Relaxed structures from a DFT study of Si on F's site in MgF2 (P42/mnm)

They can include metastable forms and reference structures, such as a clean host or a free molecule. Learned potentials proposed many of the starting structures, and made any amorphous part.

A periodic cell (F51Mg26Si, charge -1), relaxed in DD-RSH-CAM:
78
Lattice="9.2388 0 -3.0447 0 4.6194 -9.1341 4.6194 9.2388 0" pbc="T T T"
Mg 13.691 13.582 -12.026
Mg 7.007 6.874 -10.704
F 8.355 10.164 -10.607
Mg 11.501 11.487 -10.608
F 10.123 12.919 -10.647
F 10.239 8.313 -10.518
F 7.943 5.063 -10.41
Mg 4.639 4.636 -9.153
Mg 9.237 4.558 -9.111
F 10.703 6.005 -9.111
F 5.98 6.063 -9.094
F 7.873 7.797 -9.145
Mg 4.655 9.247 -9.106
Mg 9.251 9.22 -9.111
F 6.058 10.639 -9.125
F 10.62 10.632 -9.087
F 12.508 12.267 -9.053
F 7.843 12.455 -9.119
F 3.331 7.842 -9.049
F 5.542 3.716 -7.631
F 3.727 5.503 -7.622
F 8.326 5.501 -7.635
Mg 2.423 6.934 -7.569
Mg 6.938 6.926 -7.632
F 5.588 8.377 -7.571
F 10.212 8.383 -7.623
F 3.727 10.123 -7.586
F 8.356 10.115 -7.593
F 12.974 10.086 -7.58
Mg 6.969 11.513 -7.604
Mg 11.566 11.512 -7.562
F 5.491 12.811 -7.546
Mg 9.296 4.674 -6.158
F 10.556 6.218 -6.226
F 3.218 3.212 -6.129
F 7.88 3.24 -6.093
Mg 4.61 4.631 -6.12
F 6.032 6.046 -6.101
F 3.315 7.815 -6.067
F 7.871 7.823 -6.114
Mg 9.309 9.206 -6.079
Mg 4.663 9.263 -6.065
F 6.075 10.623 -6.076
F 10.678 10.641 -6.061
F 10.652 4.184 -4.967
F 5.463 3.674 -4.73
F 12.976 10.136 -4.67
Mg 2.375 2.308 -4.582
F 0.954 3.714 -4.601
F 3.77 5.526 -4.561
F 8.364 5.569 -4.639
Mg 11.499 6.758 -4.603
Mg 2.386 6.955 -4.574
Mg 6.955 6.951 -4.591
F 5.578 8.345 -4.561
F 8.371 10.102 -4.597
Mg 6.96 2.412 -4.535
F 10.159 8.288 -4.546
F 1.472 1.423 -3.096
F 6.051 1.392 -3.086
Si 9.551 2.126 -3.132
F 3.419 3.147 -3.148
Mg 4.823 4.543 -3.052
Mg 9.087 4.649 -3.082
F 6.048 6.092 -3.054
F 12.379 7.638 -3.062
F 7.16 3.745 -3.049
F 10.565 5.975 -2.996
F 3.268 7.796 -3.019
F 7.85 7.838 -3.039
Mg 4.69 9.218 -3.024
Mg 9.263 9.242 -3.047
Mg 2.421 2.531 -1.578
F 3.752 0.923 -1.536
F 3.785 5.489 -1.548
Mg 6.945 6.95 -1.509
F 5.496 8.285 -1.458
F 5.46 3.632 -1.396

A periodic cell (F51Mg26Si, atomic moments summing to 0.4 μB), relaxed in r2SCAN:
78
Lattice="9.2388 0 -3.0447 0 4.6194 -9.1341 4.6194 9.2388 0" pbc="T T T"
F 10.204 12.958 -10.656
F 10.207 8.386 -10.623
F 8.32 10.076 -10.645
Mg 11.502 11.452 -10.631
Mg 6.847 7.043 -10.545
F 7.898 5.433 -10.33
F 7.929 12.434 -9.176
F 12.56 12.37 -9.175
Mg 4.623 4.68 -9.13
Mg 9.252 4.664 -9.13
F 10.623 6.095 -9.056
F 3.29 7.902 -9.138
F 7.853 7.858 -9.088
Mg 9.259 9.226 -9.11
Mg 4.658 9.295 -9.107
F 10.618 10.645 -9.104
F 6.05 10.673 -9.096
Si 1.112 5.341 -8.973
F 5.884 6.185 -9.048
F 5.591 3.766 -7.653
F 1.243 3.953 -7.611
F 8.327 5.524 -7.586
Mg 6.945 6.942 -7.562
Mg 2.436 7.035 -7.555
F 5.586 8.393 -7.578
F 10.18 8.359 -7.582
F 3.699 10.12 -7.594
F 8.324 10.119 -7.612
F 12.974 10.153 -7.612
Mg 7.026 11.565 -7.625
Mg 11.584 11.561 -7.643
F 3.793 5.571 -7.532
F 10.518 10.771 -6.156
F 3.311 3.192 -6.08
F 7.829 3.274 -6.138
Mg 4.66 4.633 -6.087
Mg 9.271 4.591 -6.096
F 6.063 6.017 -6.056
F 10.642 5.979 -6.098
F 7.9 7.827 -6.058
Mg 4.673 9.285 -6.068
Mg 9.259 9.262 -6.091
F 6.036 10.719 -6.122
F 3.277 7.886 -6.027
F 12.641 10.148 -4.893
Mg 6.866 2.438 -4.678
Mg 2.335 2.324 -4.573
F 0.938 3.723 -4.589
F 8.358 5.466 -4.569
F 3.722 5.552 -4.579
Mg 11.52 6.841 -4.596
Mg 6.967 6.912 -4.554
F 10.214 8.35 -4.575
F 5.602 8.35 -4.601
F 10.155 3.616 -4.546
F 5.498 3.735 -4.539
Mg 2.328 6.951 -4.55
F 8.361 10.143 -4.548
Mg 7.964 0.298 -3.075
F 6.184 1.285 -3.085
F 1.442 1.414 -3.06
F 3.245 3.258 -3.069
F 6.114 5.912 -3.094
F 10.589 5.966 -3.057
F 7.935 7.758 -3.056
Mg 9.241 9.175 -3.064
F 7.821 3.139 -3.033
Mg 9.239 4.551 -3.037
Mg 4.599 4.688 -3.048
F 12.341 7.694 -3.036
F 3.208 7.797 -3.039
Mg 4.665 9.206 -3.043
F 5.546 8.084 -1.812
F 3.905 0.988 -1.618
Mg 2.45 2.31 -1.533
F 5.518 3.774 -1.536
F 3.716 5.53 -1.511
Mg 6.955 6.878 -1.542

A periodic cell (F51Mg26Si, atomic moments summing to 0.4 μB), relaxed in r2SCAN:
78
Lattice="9.2388 0 -3.0447 0 4.6194 -9.1341 4.6194 9.2388 0" pbc="T T T"
F 10.196 8.37 -10.627
F 8.331 10.08 -10.643
Mg 11.496 11.457 -10.631
F 10.189 12.954 -10.645
Mg 6.841 7.042 -10.547
F 7.934 5.459 -10.342
F 7.926 12.426 -9.168
F 12.543 12.387 -9.174
Mg 4.609 4.686 -9.128
Mg 9.253 4.662 -9.124
F 10.627 6.092 -9.066
F 3.276 7.916 -9.133
F 7.837 7.869 -9.088
Mg 9.259 9.22 -9.109
Mg 4.652 9.303 -9.109
F 10.624 10.632 -9.105
F 6.054 10.671 -9.096
Si 1.153 5.288 -8.958
F 5.897 6.167 -9.05
F 5.576 3.755 -7.65
F 1.26 3.937 -7.562
F 8.334 5.532 -7.587
Mg 6.942 6.941 -7.561
Mg 2.432 7.033 -7.552
F 10.167 8.345 -7.584
F 5.574 8.386 -7.584
F 3.705 10.138 -7.596
F 8.332 10.121 -7.612
F 12.98 10.166 -7.616
Mg 7.03 11.556 -7.612
Mg 11.576 11.562 -7.644
F 3.802 5.585 -7.519
F 10.531 10.754 -6.151
F 3.317 3.191 -6.071
F 7.815 3.288 -6.141
Mg 4.661 4.632 -6.082
Mg 9.268 4.593 -6.095
F 6.069 6.007 -6.054
F 10.652 5.971 -6.104
F 7.885 7.837 -6.059
Mg 4.668 9.286 -6.075
Mg 9.254 9.257 -6.092
F 6.044 10.703 -6.115
F 3.263 7.903 -6.027
F 12.67 10.176 -4.891
Mg 6.863 2.438 -4.678
Mg 2.337 2.324 -4.57
F 10.152 3.613 -4.551
F 0.929 3.713 -4.585
F 8.367 5.476 -4.57
F 3.732 5.568 -4.576
Mg 11.514 6.846 -4.598
Mg 6.966 6.914 -4.552
Mg 2.324 6.952 -4.555
F 5.59 8.345 -4.609
F 10.193 8.334 -4.583
F 5.49 3.726 -4.535
F 8.367 10.15 -4.544
Mg 7.99 0.309 -3.078
F 6.195 1.27 -3.092
F 1.449 1.407 -3.052
F 3.236 3.275 -3.073
F 6.136 5.886 -3.096
F 10.595 5.957 -3.055
F 7.934 7.762 -3.053
Mg 4.654 9.209 -3.054
Mg 9.248 9.174 -3.065
F 7.814 3.142 -3.032
Mg 9.236 4.55 -3.039
Mg 4.601 4.691 -3.048
F 12.309 7.715 -3.038
F 3.183 7.82 -3.044
F 5.533 8.044 -1.86
F 3.926 1.012 -1.63
Mg 2.459 2.323 -1.537
F 5.506 3.768 -1.532
F 3.721 5.544 -1.513
Mg 6.961 6.871 -1.543
